Relaxed structures: CsUCuS3

In CsUCuS3, one S atom in 18 (6-fold site) was replaced by N or As. All runs used one cell of 36 atoms, in which the atoms and the lattice relaxed.

CsUCuS3 (Cmcm), spin-polarized, relaxed in PBEsol (our DFT code):
{"group": "Cmcm", "cell": {"a": 3.903, "b": 15.196, "c": 10.122}, "sites": [["Cs", "4c", 0, 0.2596, 0.75], ["Cu", "4c", 0, 0.4671, 0.25], ["S", "4c", 0, 0.0536, 0.25], ["S", "8f", 0, 0.3862, 0.0599], ["U", "4a", 0, 0, 0]]}

CsUCuS3 (Cmcm), spin-polarized, relaxed in SOGGA (VASP):
{"group": "Cmcm", "cell": {"a": 3.873, "b": 15.143, "c": 10.042}, "sites": [["Cs", "4c", 0, 0.2594, 0.75], ["Cu", "4c", 0, 0.4673, 0.25], ["S", "4c", 0, 0.0542, 0.25], ["S", "8f", 0, 0.3858, 0.0591], ["U", "4a", 0, 0, 0]]}

CsUCuS3 (Cmcm), spin-polarized, relaxed in r2SCAN (our DFT code):
{"group": "Cmcm", "cell": {"a": 4.01, "b": 15.369, "c": 10.387}, "sites": [["Cs", "4c", 0, 0.2597, 0.75], ["Cu", "4c", 0, 0.465, 0.25], ["S", "4c", 0, 0.0507, 0.25], ["S", "8f", 0, 0.3877, 0.0606], ["U", "4a", 0, 0, 0]]}

N substituting for S (6-fold site) in CsUCuS3 (Cmcm), 1 in 18, spin-polarized, relaxed in PBEsol (our DFT code):
36
Lattice="-5.8171 7.5946 0.03 5.8171 7.5946 0.03 0 -0.0399 -10.1084" pbc="T T T"
U -1.944 7.529 -10.077
U 1.939 7.513 -10.07
U 0.005 15.124 -10.047
S -3.878 9.283 -9.49
S 0.002 9.255 -9.459
S 3.876 9.255 -9.459
Cs -0.017 3.897 -7.584
Cu -3.878 8.084 -7.565
Cs 1.939 11.435 -7.575
Cs -1.922 11.492 -7.554
S -1.973 6.723 -7.536
S 1.939 6.703 -7.541
Cu -0.018 8.022 -7.535
Cu 3.896 8.022 -7.535
S 0.034 14.317 -7.506
S -3.878 9.371 -5.67
S -0.035 9.227 -5.605
S 3.913 9.227 -5.605
U -5.686 7.539 -4.98
U -2.071 7.539 -4.98
U 1.939 7.517 -5.016
S -0.056 5.824 -4.418
S 3.934 5.824 -4.418
N -3.878 6.607 -4.441
S -0.041 0.839 -2.502
Cs -1.963 3.636 -2.535
Cs 1.939 3.636 -2.503
Cu -0.008 7.05 -2.494
Cu 3.886 7.05 -2.494
Cu -3.878 7.163 -2.531
S -1.898 8.434 -2.472
S 1.939 8.36 -2.496
Cs 0.024 11.231 -2.505
S -3.878 5.853 -0.664
S -0.014 5.821 -0.571
S 3.892 5.821 -0.571

N substituting for S (6-fold site) in CsUCuS3 (Cmcm), 1 in 18, spin-polarized, relaxed in SOGGA (VASP):
36
Lattice="-5.7753 7.5633 0.03 5.7753 7.5633 0.03 0 -0.04 -10.0299" pbc="T T T"
U -1.929 7.5 -9.998
U 1.925 7.483 -9.993
U 0.004 15.063 -9.968
S 0.003 9.225 -9.394
S 3.847 9.225 -9.394
S -3.85 9.252 -9.424
Cs -0.016 3.877 -7.524
S -1.957 6.686 -7.479
S 1.925 6.668 -7.483
Cu -3.85 8.049 -7.506
Cu -0.017 7.987 -7.478
Cu 3.867 7.987 -7.478
Cs -1.909 11.44 -7.494
Cs 1.925 11.386 -7.506
S 0.032 14.249 -7.449
S -0.036 9.195 -5.554
S 3.886 9.195 -5.554
S -3.85 9.33 -5.611
U 1.925 7.489 -4.978
U -5.65 7.503 -4.942
U -2.05 7.503 -4.942
S -0.049 5.793 -4.394
S 3.899 5.793 -4.394
N -3.85 6.562 -4.409
S -0.042 0.843 -2.485
Cs -1.953 3.63 -2.52
Cs 1.925 3.622 -2.484
Cu -0.007 7.022 -2.476
Cu 3.857 7.022 -2.476
Cu -3.85 7.141 -2.502
S 1.925 8.335 -2.478
S -1.883 8.407 -2.455
Cs 0.027 11.193 -2.49
S -3.85 5.824 -0.644
S -0.013 5.792 -0.558
S 3.863 5.792 -0.558

As substituting for S (6-fold site) in CsUCuS3 (Cmcm), 1 in 18, spin-polarized, relaxed in PBEsol (our DFT code):
36
Lattice="-5.8676 7.6191 -0.0004 5.8676 7.6191 -0.0004 0 0.0005 -10.1187" pbc="T T T"
U 1.956 7.625 -10.116
S -3.912 9.348 -9.502
S -0.001 9.349 -9.513
S 3.912 9.349 -9.513
Cs -0.005 3.96 -7.563
S -1.945 6.812 -7.591
S 1.956 6.809 -7.585
Cu -3.912 8.109 -7.582
Cu 0.002 8.122 -7.59
Cu 3.91 8.122 -7.59
Cs -1.951 11.579 -7.563
Cs 1.956 11.583 -7.633
S -0.011 14.431 -7.592
S -3.912 9.327 -5.655
S 0.001 9.35 -5.668
S 3.91 9.35 -5.668
U -1.936 7.622 -5.06
U 1.956 7.63 -5.055
U 5.848 7.622 -5.06
As -3.912 5.79 -4.564
S 0.021 5.9 -4.445
S 3.891 5.9 -4.445
Cu -3.912 7.102 -2.553
S 0.004 0.807 -2.528
Cs -1.937 3.66 -2.509
Cs 1.956 3.663 -2.527
Cu 0.003 7.13 -2.525
Cu 3.909 7.13 -2.525
S -1.96 8.426 -2.529
S 1.956 8.444 -2.524
Cs -0.019 11.279 -2.509
S -3.912 5.911 -0.61
S 0.002 5.902 -0.6
S 3.91 5.902 -0.6
U 0.002 0.007 0
U -1.958 7.626 0

As substituting for S (6-fold site) in CsUCuS3 (Cmcm), 1 in 18, spin-polarized, relaxed in SOGGA (VASP):
36
Lattice="-5.8212 7.5956 -0.0008 5.8212 7.5956 -0.0008 0 0.0011 -10.0391" pbc="T T T"
U 1.94 7.602 -10.037
S -3.881 9.325 -9.434
S -0.001 9.325 -9.448
S 3.882 9.325 -9.448
Cs 1.94 11.546 -7.577
Cs -0.005 3.945 -7.502
S -1.928 6.782 -7.532
S 1.94 6.779 -7.526
Cu -3.881 8.079 -7.521
Cu 0.004 8.096 -7.531
Cu 3.877 8.096 -7.531
Cs -1.935 11.541 -7.503
S -0.012 14.378 -7.532
S -3.881 9.301 -5.601
S 0.005 9.331 -5.617
S 3.876 9.331 -5.617
U -1.916 7.599 -5.021
U 1.94 7.607 -5.016
U 5.797 7.599 -5.021
As -3.881 5.765 -4.539
S 0.023 5.875 -4.416
S 3.858 5.875 -4.416
S 0.003 0.814 -2.508
Cs -1.921 3.652 -2.492
Cs 1.94 3.655 -2.506
Cu -3.881 7.086 -2.532
Cu 0.004 7.11 -2.504
Cu 3.877 7.11 -2.504
S -1.944 8.41 -2.509
S 1.94 8.428 -2.504
Cs -0.019 11.247 -2.493
S -3.881 5.886 -0.599
S 0.002 5.878 -0.587
S 3.879 5.878 -0.587
U 0.002 0.007 0.001
U -1.943 7.602 0
